Relaxed structures: Nb2MoCo

In Nb2MoCo, every Co atom was replaced by Ni or Ru. Each began in the structure of Nb2MoCo, and the atoms and the lattice relaxed within its symmetry.

Nb2MoCo (P4/mmm), spin-polarized, relaxed in r2SCAN (VASP):
{"group": "P4/mmm", "cell": {"a": 3.195, "c": 6.15}, "sites": [["Co", "1d", 0.5, 0.5, 0.5], ["Mo", "1c", 0.5, 0.5, 0], ["Nb", "2g", 0, 0, 0.2544]]}

Nb2MoCo (P4/mmm), spin-polarized, relaxed in SCAN+rVV10 (VASP):
{"group": "P4/mmm", "cell": {"a": 3.188, "c": 6.111}, "sites": [["Co", "1d", 0.5, 0.5, 0.5], ["Mo", "1c", 0.5, 0.5, 0], ["Nb", "2g", 0, 0, 0.2549]]}

Nb2MoNi (P4/mmm), relaxed in PBEsol (Quantum ESPRESSO):
{"group": "P4/mmm", "cell": {"a": 3.198, "c": 5.937}, "sites": [["Mo", "1c", 0.5, 0.5, 0], ["Nb", "2g", 0, 0, 0.2554], ["Ni", "1d", 0.5, 0.5, 0.5]]}

Nb2MoNi (P4/mmm), relaxed in SCAN+rVV10 (VASP):
{"group": "P4/mmm", "cell": {"a": 3.207, "c": 5.966}, "sites": [["Mo", "1c", 0.5, 0.5, 0], ["Nb", "2g", 0, 0, 0.2562], ["Ni", "1d", 0.5, 0.5, 0.5]]}

Nb2MoRu (P4/mmm), relaxed in r2SCAN (VASP):
{"group": "P4/mmm", "cell": {"a": 3.192, "c": 6.374}, "sites": [["Mo", "1c", 0.5, 0.5, 0], ["Nb", "2g", 0, 0, 0.2474], ["Ru", "1d", 0.5, 0.5, 0.5]]}

Nb2MoRu (P4/mmm), relaxed in SCAN+rVV10 (VASP):
{"group": "P4/mmm", "cell": {"a": 3.18, "c": 6.346}, "sites": [["Mo", "1c", 0.5, 0.5, 0], ["Nb", "2g", 0, 0, 0.2477], ["Ru", "1d", 0.5, 0.5, 0.5]]}

Nb2MoRu (P4/mmm), held on the lattice of Nb2MoCo, relaxed in r2SCAN (VASP):
{"group": "P4/mmm", "cell": {"a": 3.195, "c": 6.15}, "sites": [["Mo", "1c", 0.5, 0.5, 0], ["Nb", "2g", 0, 0, 0.2481], ["Ru", "1d", 0.5, 0.5, 0.5]]}

Nb2MoRu (P4/mmm), held on the lattice of Nb2MoCo, relaxed in PBEsol (Quantum ESPRESSO):
{"group": "P4/mmm", "cell": {"a": 3.157, "c": 6.043}, "sites": [["Mo", "1c", 0.5, 0.5, 0], ["Nb", "2g", 0, 0, 0.2484], ["Ru", "1d", 0.5, 0.5, 0.5]]}

Nb2MoRu (P4/mmm), held on the lattice of Nb2MoCo, relaxed in SCAN+rVV10 (VASP):
{"group": "P4/mmm", "cell": {"a": 3.188, "c": 6.111}, "sites": [["Mo", "1c", 0.5, 0.5, 0], ["Nb", "2g", 0, 0, 0.2484], ["Ru", "1d", 0.5, 0.5, 0.5]]}
